In2AlAs3 (P-3m1)

This crystal was built from In2AlN3 (P-3m1; itself made from InN by substitution) by replacing N by As.

Method
Structure relaxed by PBEsol in the program VASP. Relaxed separately: the machine-learned potential PET-OMAD-S and PBE (Quantum ESPRESSO).

Computing times, on virtual CPUs of a shared server
Method | k-points | One run
PBEsol (VASP) | 12×12×4 | not given
PBE (Quantum ESPRESSO) | 12×12×4 | 2.6 min on 8 CPUs
r2SCAN (GPAW) | 12×12×4 | not given
HSE06+D3(BJ) (VASP) | 7×7×3 | not given
PET-OMAD-S | n/a | under 1 s on 1 CPU
One run is the wall time to compute the 6-atom cell from scratch, at fixed geometry with those k-points, plus any analysis of its bands, orbitals and charges, which differs between methods.

The density of states is a broadened average over interpolated bands, and can be 20% or more from the value at the Fermi level itself.

Structure
The crystal is trigonal, P-3m1 (No. 164), with a = 3.915 Å, c = 9.548 Å. Its sites are As 1b (0, 0, 1/2), 2d (1/3, 2/3, 0.144); Al 1a (0, 0, 0); In 2d (2/3, 1/3, 0.326).

Properties
Property | PBEsol | PET-OMAD-S | PBE
Formation energy (eV/atom) | −0.106 | −0.105 | −0.089
Volume per atom (Å³) | 21.12 | 21.05 | 22.08
Bulk modulus (GPa) | n/a | 69 | n/a
Density of states at E_F (states/eV per atom) | 0.51 | n/a | 0.55
Highest phonon at Γ (cm⁻¹) | 228 | 207 | n/a

It has no band gap in PBEsol, and the states at the Fermi level are mainly As p.

Stability
At 0 K, PBEsol finds no imaginary vibration at the zone centre, though PET-OMAD-S finds a vibration that is very soft or unstable.